Relaxed structures: RbMnF3

A uniaxial stress strained RbMnF3 along [110]. Positive strain is tensile. Indices refer to the conventional cell of the ordered crystal (Pm-3m). The atoms and the rest of the lattice relaxed, so that the only stress is the imposed one.

RbMnF3 (Pm-3m), spin-polarized, relaxed in LDA (Quantum ESPRESSO):
{"group": "Pm-3m", "cell": {"a": 4.121}, "sites": [["F", "3c", 0, 0.5, 0.5], ["Mn", "1b", 0.5, 0.5, 0.5], ["Rb", "1a", 0, 0, 0]]}

RbMnF3 (Pm-3m), +1% uniaxial strain along [110], spin-polarized, relaxed in LDA (Quantum ESPRESSO):
{"group": "Cmmm", "cell": {"a": 5.804, "b": 5.886, "c": 4.113}, "sites": [["F", "2b", 0, 0.5, 0], ["F", "4f", 0.25, 0.25, 0.5], ["Mn", "2c", 0, 0.5, 0.5], ["Rb", "2a", 0, 0, 0]]}

RbMnF3 (Pm-3m), +2% uniaxial strain along [110], spin-polarized, relaxed in LDA (Quantum ESPRESSO):
{"group": "Cmmm", "cell": {"a": 5.783, "b": 5.944, "c": 4.105}, "sites": [["F", "2b", 0, 0.5, 0], ["F", "4f", 0.25, 0.25, 0.5], ["Mn", "2c", 0, 0.5, 0.5], ["Rb", "2a", 0, 0, 0]]}

RbMnF3 (Pm-3m), +3% uniaxial strain along [110], spin-polarized, relaxed in LDA (Quantum ESPRESSO):
{"group": "Cmmm", "cell": {"a": 5.757, "b": 6.003, "c": 4.094}, "sites": [["F", "2b", 0, 0.5, 0], ["F", "4f", 0.25, 0.25, 0.5], ["Mn", "2c", 0, 0.5, 0.5], ["Rb", "2a", 0, 0, 0]]}

RbMnF3 (Pm-3m), +3% uniaxial strain along [110], other dimensions held, spin-polarized, relaxed in LDA (Quantum ESPRESSO):
{"group": "Cmmm", "cell": {"a": 5.828, "b": 6.003, "c": 4.121}, "sites": [["F", "2b", 0, 0.5, 0], ["F", "4f", 0.25, 0.25, 0.5], ["Mn", "2c", 0, 0.5, 0.5], ["Rb", "2a", 0, 0, 0]]}
